Tetragonal MgSc2Zr from first principles

The starting structure is a calculated one from the Open Quantum Materials Database.

r2SCAN: meta-GGA DFT (our DFT code), gave the structure
PBEsol: plane-wave DFT (our DFT code), relaxed for itself

Computing times, on virtual CPUs of a shared AMD EPYC server
Method | k-points | One run
r2SCAN (our DFT code) | 11×11×4 | 23 s on 1 CPU
PBEsol (our DFT code) | 11×11×4 | 14 s on 1 CPU
r2SCAN+SOC (VASP) | 11×11×4 | not given
HSE06 (our DFT code) | 9×9×3 | 41 s on 2 CPUs
HSE12s+SOC (our DFT code) | 9×9×3 | 68 s on 8 CPUs
One run is the wall time to compute the 4-atom cell from scratch, at fixed geometry with those k-points, plus any analysis of its bands, orbitals and charges, which differs between methods.

The plasma energy is the unscreened one, from the bands' slopes on the Fermi surface, which was sampled on a fine grid of its own, and not on the k-mesh. It is not the plasmon's energy, which is shifted by transitions between bands. Among metals that have been measured, Drude fits to optical data mostly come within 10% of such values for simple and noble metals. They are up to about 40% lower for transition metals and their compounds, and lower still for strongly correlated ones. The mean over directions is a root mean square, and can be far from the value in any one direction: here the values in the basal plane and along c differ by a factor of up to 2.0. The resistivity is only the part that phonons cause in a perfect, ordered crystal, by the Boltzmann equation with harmonic phonons and no thermal expansion. In tests, half of 74 compounds measured 1.1 to 2 times r2SCAN's value, or 1.2 to 2.1 times PBEsol's, in part from their defects. A quarter measured more, carbides often several times as much, and a few about a third less than was computed. The mean over directions is the inverse of the mean conductivity, and is near a polycrystal's value.

The crystal is tetragonal (P4/mmm). Its primitive cell in POSCAR format:
MgSc2Zr
1.0
3.2786 0 0
0 3.2786 0
0 0 8.8528
Mg Sc Zr
1 2 1
Direct
0.5 0.5 0
0 0 0.2534
0 0 0.7466
0.5 0.5 0.5

At 0 K, r2SCAN finds no imaginary vibration in a supercell of 128 atoms.

Property | r2SCAN | PBEsol
Formation energy (eV/atom) | −0.053 | −0.047
Volume per atom (Å³) | 23.79 | 22.84
Resistivity from phonons at 300 K (mean over directions), in μΩ cm | 56.1 | 55.4
Drude plasma energy (mean over directions), in eV | 2.97 | 3.26

It has no band gap in r2SCAN, and the states at the Fermi level are mainly Sc d and Zr d. It has none in HSE06 or HSE12s+SOC either.